Relaxed structures: Nb2AsP

Films of Nb2AsP with (010) faces were cut to different thicknesses. Each has the bulk's composition, and bare surfaces. Indices refer to the conventional cell of the ordered crystal (Imm2). On the tetragonal axes of the simpler crystal in which P and As aren't told apart, (010) is of the type {100}. The in-plane lattice was held at the bulk's, and all atoms relaxed.

Nb2AsP (Imm2), relaxed in r2SCAN (VASP):
{"group": "Imm2", "cell": {"a": 3.388, "b": 10.222, "c": 11.602}, "sites": [["As", "2a", 0, 0, 0.0812], ["As", "4d", 0, 0.1675, 0.3314], ["Nb", "2a", 0, 0, 0.5041], ["Nb", "2b", 0, 0.5, 0.7497], ["Nb", "4d", 0, 0.1603, 0.7482], ["Nb", "4d", 0, 0.33, 0.5002], ["P", "2b", 0, 0.5, 0.3348], ["P", "4d", 0, 0.3346, 0.0831]]}

Nb2AsP (Imm2), relaxed in PBEsol (GPAW):
{"group": "Imm2", "cell": {"a": 3.37, "b": 10.172, "c": 11.434}, "sites": [["As", "2b", 0, 0.5, 0.0805], ["As", "4d", 0, 0.3325, 0.3309], ["Nb", "2a", 0, 0, 0.7499], ["Nb", "2b", 0, 0.5, 0.5043], ["Nb", "4d", 0, 0.1701, 0.5006], ["Nb", "4d", 0, 0.3398, 0.7487], ["P", "2a", 0, 0, 0.3349], ["P", "4d", 0, 0.1653, 0.0829]]}

The (010) surface of Nb2AsP (Imm2), 5.1 Å film, relaxed in r2SCAN (VASP):
12
Lattice="11.602 0 0 0 3.3879 0 0 0 16.4613" pbc="T T F"
Nb 6.187 0 6.583
P 10.437 0 6.581
As 1.822 1.694 6.557
Nb 8.604 1.694 6.612
Nb 2.869 0 8.231
P 7.869 0 8.231
As 4.983 1.694 8.231
Nb 11.443 1.694 8.231
Nb 8.604 1.694 9.849
Nb 6.187 0 9.878
P 10.437 0 9.881
As 1.822 1.694 9.904

The (010) surface of Nb2AsP (Imm2), 5.1 Å film, relaxed in PBEsol (GPAW):
12
Lattice="11.4343 0 0 0 3.3695 0 0 0 16.4613" pbc="T T F"
As 1.803 1.685 6.534
Nb 6.06 0 6.602
P 10.309 0 6.596
Nb 8.488 1.685 6.624
Nb 2.816 0 8.231
P 7.763 0 8.231
As 4.893 1.685 8.231
Nb 11.299 1.685 8.231
Nb 8.488 1.685 9.838
Nb 6.06 0 9.86
P 10.309 0 9.865
As 1.803 1.685 9.928

The (010) surface of Nb2AsP (Imm2), 10.2 Å film, relaxed in r2SCAN (VASP):
24
Lattice="11.602 0 0 0 3.3879 0 0 0 21.5466" pbc="T T F"
As 1.773 1.694 6.362
P 10.392 0 6.626
Nb 6.244 0 6.653
Nb 8.564 1.694 6.755
Nb 2.854 0 8.026
As 4.91 1.694 8.125
Nb 11.506 1.694 8.126
P 7.795 0 8.442
As 1.953 1.694 9.799
P 10.683 0 9.923
Nb 5.812 0 9.985
Nb 8.777 1.694 10.015
Nb 2.976 0 11.532
Nb 0.011 1.694 11.562
P 4.882 1.694 11.623
As 7.754 0 11.748
P 1.994 1.694 13.105
Nb 5.705 0 13.421
As 10.711 0 13.421
Nb 8.655 1.694 13.521
Nb 2.763 0 14.792
Nb 0.443 1.694 14.894
P 4.591 1.694 14.92
As 7.574 0 15.184

The (010) surface of Nb2AsP (Imm2), 10.2 Å film, relaxed in PBEsol (GPAW):
24
Lattice="11.4343 0 0 0 3.3695 0 0 0 21.5466" pbc="T T F"
As 1.741 1.685 6.362
Nb 6.106 0 6.671
P 10.254 0 6.671
Nb 8.445 1.685 6.764
Nb 2.812 0 8.049
As 4.836 1.685 8.168
Nb 11.349 1.685 8.163
P 7.691 0 8.429
As 1.938 1.685 9.812
P 10.538 0 9.928
Nb 5.733 0 9.987
Nb 8.646 1.685 10.007
Nb 2.929 0 11.539
Nb 0.016 1.685 11.56
P 4.821 1.685 11.618
As 7.655 0 11.735
P 1.973 1.685 13.117
Nb 5.632 0 13.383
As 10.553 0 13.378
Nb 8.529 1.685 13.498
Nb 2.728 0 14.783
Nb 0.389 1.685 14.876
P 4.537 1.685 14.875
As 7.458 0 15.185

The (010) surface of Nb2AsP (Imm2), 15.3 Å film, relaxed in r2SCAN (VASP):
36
Lattice="11.602 0 0 0 3.3879 0 0 0 26.6319" pbc="T T F"
As 1.776 1.694 6.384
Nb 6.257 0 6.585
P 10.405 0 6.617
Nb 8.574 1.694 6.705
Nb 2.841 0 8.062
As 4.898 1.694 8.07
Nb 11.513 1.694 8.139
P 7.772 0 8.395
As 1.966 1.694 9.844
Nb 5.773 0 9.924
P 10.69 0 9.915
Nb 8.781 1.694 9.937
Nb 2.918 0 11.644
As 7.732 0 11.631
Nb 0.032 1.694 11.57
P 4.824 1.694 11.606
Nb 5.729 0 13.316
As 10.68 0 13.316
P 1.945 1.694 13.316
Nb 8.726 1.694 13.316
Nb 2.918 0 14.988
As 7.732 0 15.001
P 4.824 1.694 15.025
Nb 0.032 1.694 15.062
Nb 5.773 0 16.708
P 10.69 0 16.717
Nb 8.781 1.694 16.695
As 1.966 1.694 16.788
P 7.772 0 18.237
Nb 11.513 1.694 18.493
Nb 2.841 0 18.57
As 4.898 1.694 18.562
Nb 8.574 1.694 19.927
Nb 6.257 0 20.047
P 10.405 0 20.015
As 1.776 1.694 20.248

The (010) surface of Nb2AsP (Imm2), 15.3 Å film, relaxed in PBEsol (GPAW):
36
Lattice="11.4343 0 0 0 3.3695 0 0 0 26.6319" pbc="T T F"
As 1.739 1.685 6.397
Nb 6.107 0 6.623
P 10.264 0 6.676
Nb 8.451 1.685 6.739
Nb 2.806 0 8.09
As 4.826 1.685 8.124
Nb 11.352 1.685 8.189
P 7.663 0 8.402
Nb 5.687 0 9.947
P 10.538 0 9.939
As 1.954 1.685 9.861
Nb 8.646 1.685 9.949
As 7.628 0 11.638
Nb 0.035 1.685 11.579
P 4.766 1.685 11.621
Nb 2.88 0 11.652
Nb 5.649 0 13.316
As 10.538 0 13.316
P 1.927 1.685 13.316
Nb 8.601 1.685 13.316
Nb 2.88 0 14.979
As 7.628 0 14.993
P 4.766 1.685 15.011
Nb 0.035 1.685 15.052
Nb 5.687 0 16.685
P 10.538 0 16.693
Nb 8.646 1.685 16.683
As 1.954 1.685 16.771
P 7.663 0 18.23
Nb 11.352 1.685 18.443
Nb 2.806 0 18.542
As 4.826 1.685 18.508
Nb 8.451 1.685 19.893
Nb 6.107 0 20.008
P 10.264 0 19.956
As 1.739 1.685 20.235
